Fe3Co2Pd (Cmmm)

This crystal was modelled from Fe3Co2Ni (Cmmm; itself made from CoFe by substitution) by replacing Ni by Pd.

How was it computed?
PBE: plane-wave DFT (Quantum ESPRESSO), gave the structure
PET-OMat-S: machine-learned potential, relaxed for itself

Computing times, on virtual CPUs of a shared server
Method | k-points | One run
PBE (Quantum ESPRESSO) | 11×11×13 | 4.2 min on 16 CPUs
PET-OMat-S | n/a | under 1 s on 1 CPU
One run is the wall time to compute the 6-atom cell from scratch, at fixed geometry with those k-points, plus any analysis of its bands, orbitals and charges, which differs between methods.

The density of states is a broadened average over interpolated bands, and can be 20% or more from the value at the Fermi level itself. The spins were started parallel, and another order may lie lower.

What does the calculation predict?
Property | PBE | PET-OMat-S
Formation energy (eV/atom) | 0.017 | 0.025
Spin moment per atom (μB) | 2.09 | n/a
Volume per atom (Å³) | 12.41 | 12.41
Bulk modulus (GPa) | n/a | 165
Density of states at E_F (states/eV per atom) | 0.96 | n/a

It has no band gap in PBE, and the states at the Fermi level are mainly Fe d.

What is known of its stability?
At 0 K, PET-OMat-S finds no imaginary vibration in a supercell of 12 atoms.

Where are the atoms?
data_Fe3Co2Pd
_symmetry_space_group_name_H-M 'Cmmm'
_symmetry_Int_Tables_number 65
_cell_length_a 4.03
_cell_length_b 11.962
_cell_length_c 3.09
_cell_angle_alpha 90
_cell_angle_beta 90
_cell_angle_gamma 90
loop_
_atom_site_label
_atom_site_fract_x
_atom_site_fract_y
_atom_site_fract_z
Fe1 0 0.1762 0
Fe2 0 0.5 0
Co1 0 0.3357 0.5
Pd1 0 0 0.5